Hexagonal Hf5Al4 from first principles

Hf5Al4 was built from Zr5Al4 (P63/mcm) by replacing Zr by Hf.

How was it computed?
Structure relaxed by r2SCAN in our DFT code. Relaxed separately: the hybrid HSE06 (our DFT code) and PBEsol (our DFT code).

Computing times, on virtual CPUs of a shared AMD EPYC server
Method | k-points | One run
r2SCAN (our DFT code) | 4×4×5 | 58 s on 1 CPU
r2SCAN (VASP) | 4×4×5 | not given
PBEsol (our DFT code) | 4×4×5 | 29 s on 1 CPU
MVS (VASP) | 4×4×5 | not given
r2SCAN+D3(BJ)-ATM (our DFT code) | 4×4×5 | 41 s on 1 CPU
HSEsol (our DFT code) | 4×4×5 | 48 s on 8 CPUs
HSE06 (our DFT code) | 4×4×5 | 46 s on 8 CPUs
One run is the wall time to compute the 18-atom cell from scratch, at fixed geometry with those k-points, plus any analysis of its bands, orbitals and charges, which differs between methods.

HSE06 tends to make a metal's bands too wide and its moments too large, so a GGA is often nearer to measurement. The density of states is a broadened average over interpolated bands, and can be 20% or more from the value at the Fermi level itself.

What does the calculation predict?
Property | Method and value
Formation energy (eV/atom) | r2SCAN gives −0.371, HSE06 gives −0.367, PBEsol gives −0.334
Volume per atom (Å³) | r2SCAN gives 19.10, HSE06 gives 19.26, PBEsol gives 18.75
Bulk modulus (GPa) | PBEsol gives 116
Density of states within 0.4 eV of E_F (states/eV per atom) | r2SCAN gives 0.74, HSE06 gives 0.60, PBEsol gives 0.79
Highest phonon at Γ (cm⁻¹) | PBEsol gives 339

It has no band gap in r2SCAN, and the states at the Fermi level are mainly Hf d. It has none in HSEsol or HSE06 either.

What is known of its stability?
At 0 K, PBEsol finds no imaginary vibration at the zone centre.

Where are the atoms?
The crystal is hexagonal (P63/mcm). Its primitive cell in POSCAR format:
Hf5Al4
1.0
8.3002 0 0
-4.1501 7.1882 0
0 0 5.7631
Al Hf
8 10
Direct
0 0 0
0 0 0.5
0.6268 0 0.25
0.3732 0 0.75
0.6268 0.6268 0.75
0.3732 0.3732 0.25
0 0.6268 0.25
0 0.3732 0.75
0.3333 0.6667 0
0.6667 0.3333 0
0.6667 0.3333 0.5
0.3333 0.6667 0.5
0.2889 0 0.25
0.7111 0 0.75
0.2889 0.2889 0.75
0.7111 0.7111 0.25
0 0.2889 0.25
0 0.7111 0.75